Hexagonal Zn2Sb from first principles

Zn2Sb was built from Au2Sb (P63/mmc) by replacing Au by Zn.

How was it computed?
We optimised the atoms and lattice with plane-wave PBEsol in our DFT code, keeping the symmetry. For comparison we relaxed it with the machine-learned potential MACE-MPA-0.

Computing times, on virtual CPUs of a shared AMD EPYC server
Method | k-points | One run
PBEsol (our DFT code) | 10×10×4 | 25 s on 1 CPU
r2SCAN (our DFT code) | 10×10×4 | 37 s on 1 CPU
mBEEF (VASP) | 10×10×4 | not given
HSE06 (our DFT code) | 8×8×3 | 66 s on 2 CPUs
HSE12s (our DFT code) | 8×8×3 | 57 s on 2 CPUs
MACE-MPA-0 | n/a | under 1 s on 1 CPU
One run is the wall time to compute the 6-atom cell from scratch, at fixed geometry with those k-points, plus any analysis of its bands, orbitals and charges, which differs between methods.

A machine-learned potential finds that this structure, once disturbed, distorts and gains at least 66 meV per atom. The plasma energy is the unscreened one, from the bands' slopes on the Fermi surface, which was sampled on a fine grid of its own, and not on the k-mesh. It is not the plasmon's energy, which is shifted by transitions between bands. Among metals that have been measured, Drude fits to optical data mostly come within 10% of such values for simple and noble metals. They are up to about 40% lower for transition metals and their compounds, and lower still for strongly correlated ones. The mean over directions is a root mean square. The product ρλ of resistivity and mean free path follows from the Fermi surface alone, which was sampled on a fine grid of its own, and not on the k-mesh. It assumes one mean free path λ for all electrons, and gives neither ρ nor λ by itself. The smaller it is, the less resistivity a thin film's or wire's surfaces add. As a guide to real films it is rough: among metals that have been measured, fits to resistivity against thickness match it for some, and are larger for most, at times tenfold. The mean over directions is a harmonic one, and can be far from the value in any one direction: here the values in the basal plane and along c differ by a factor of up to 1.7.

What does the calculation predict?
Property | PBEsol | MACE-MPA-0
Formation energy (eV/atom) | 0.150 | 0.135
Volume per atom (Å³) | 19.59 | 21.08
Drude plasma energy (mean over directions), in eV | 7.97 | n/a
Resistivity times mean free path, ρλ (mean over directions), in 10⁻¹⁶ Ω m² | 9.30 | n/a

It has no band gap in PBEsol. It has none in HSE06 or HSE12s either.

What is known of its stability?
At 0 K, PBEsol finds it unstable against strain. In PBEsol it is unstable against its elements.

Where are the atoms?
The crystal is hexagonal, P63/mmc (No. 194), with a = 4.135 Å, c = 7.938 Å. Its sites are Sb 2b (0, 0, 1/4); Zn 4f (1/3, 2/3, 0.064).